Ba3Sc2O6 (I4/mmm)

Ba3Sc2O6 was built from Ba3In2O6 (I4/mmm) by replacing In by Sc.

The geometry is from PBEsol (Quantum ESPRESSO, 80 Ry cutoff) under symmetry constraints. Single-point runs followed with rSCAN (VASP). Values from the machine-learned potential MACE-MPA-0 follow a separate relaxation.

Computing times, on virtual CPUs of a shared server
Method | k-points | One run
PBEsol (Quantum ESPRESSO) | 6×6×6 | 3.3 min on 6 CPUs
rSCAN (VASP) | 6×6×6 | not given
MACE-MPA-0 | n/a | under 1 s on 1 CPU
One run is the wall time to compute the 11-atom cell from scratch, at fixed geometry with those k-points, plus any analysis of its bands, orbitals and charges, which differs between methods.

The crystal is tetragonal (I4/mmm). Its primitive cell in extended XYZ format, in Å:
11
Lattice="0 -4.1224 0 -4.1224 0 0 2.0612 -2.0612 -10.6159" pbc="T T T"
O 0 -4.122 -4.126
O -2.061 -2.061 -6.49
O 0 -2.061 -1.813
O -2.061 -4.122 -1.813
O -2.061 -4.122 -8.803
O 0 -2.061 -8.803
Sc 0 -4.122 -2.18
Sc -2.061 -2.061 -8.436
Ba 0 -4.122 -6.765
Ba -2.061 -2.061 -3.851
Ba -2.061 -2.061 0

Sc has 5 O at 1.95 to 2.09 Å.

Band gap (eV): PBEsol gives 2.01, rSCAN gives 2.33
Formation energy (eV/atom): PBEsol gives −3.129, MACE-MPA-0 gives −3.169
Volume per atom (Å³): PBEsol gives 16.40, MACE-MPA-0 gives 17.31
Bulk modulus (GPa): MACE-MPA-0 gives 94
Harmonic-mean electron mass (m_e): PBEsol gives 1.064
Harmonic-mean hole mass (m_e): PBEsol gives 1.34

In PBEsol the gap is direct; the valence edge is mainly O p; the conduction edge is mainly Ba d and Sc d.

At 0 K, MACE-MPA-0 finds no imaginary vibration in a supercell of 44 atoms.